Computed properties of As2SSeBr2 (P21/m)

As2SSeBr2 was built from Sb2SSeI2 (P21/m; itself made from SbSeI by substitution) by replacing I by Br, then replacing Sb by As.

We optimised the atoms and lattice with plane-wave PBE+D3(BJ) in our DFT code, keeping the symmetry. We then ran the hybrid HSE06@PBE (GPAW) on the result. For comparison we relaxed it with the machine-learned potential PET-MAD-S 1.6+D3(BJ).

Computing times, on virtual CPUs of a shared Intel Xeon (Granite Rapids) server
Method | k-points | One run
PBE+D3(BJ) (our DFT code) | 3×6×3 | 82 s on 1 CPU
r2SCAN+D3(BJ)-ATM (our DFT code) | 3×6×3 | 57 s on 1 CPU
HSE06@PBE (GPAW) | 2×4×2 | not given
PET-MAD-S 1.6+D3(BJ) | n/a | under 1 s on 1 CPU
One run is the wall time to compute the 12-atom cell from scratch, at fixed geometry with those k-points, plus any analysis of its bands, orbitals and charges, which differs between methods.

The HSE06@PBE k-mesh misses a band edge, which was reached by a step of 0.17 eV along the PBE+D3(BJ) bands. The formation energy's elemental references include the Br2 molecule and the S8 molecule.

Monoclinic, P21/m (No. 11), with a = 8.121 Å, b = 3.734 Å, c = 9.675 Å, β = 91.0°
S 2e (0.162, 1/4, 0.042)
Se 2e (0.677, 1/4, 0.463)
As 2e (0.399, 1/4, 0.360), 2e (0.897, 1/4, 0.125)
Br 2e (0.019, 3/4, 0.314), 2e (0.529, 3/4, 0.175)

At 0 K, PBE+D3(BJ) finds almost no stiffness against one strain.

Property | PBE+D3(BJ) | HSE06@PBE | PET-MAD-S 1.6+D3(BJ)
Band gap (eV) | 1.17 | 1.87 | n/a
Formation energy (eV/atom) | −0.405 | n/a | −0.419
Volume per atom (Å³) | 24.45 | n/a | 24.97
Harmonic-mean electron mass (m_e) | 0.331 | n/a | n/a
Highest TO phonon at Γ (cm⁻¹) | 355 | n/a | 359

In PBE+D3(BJ) the gap is indirect; the valence edge is mainly Se p and Br p; the conduction edge is mainly As p.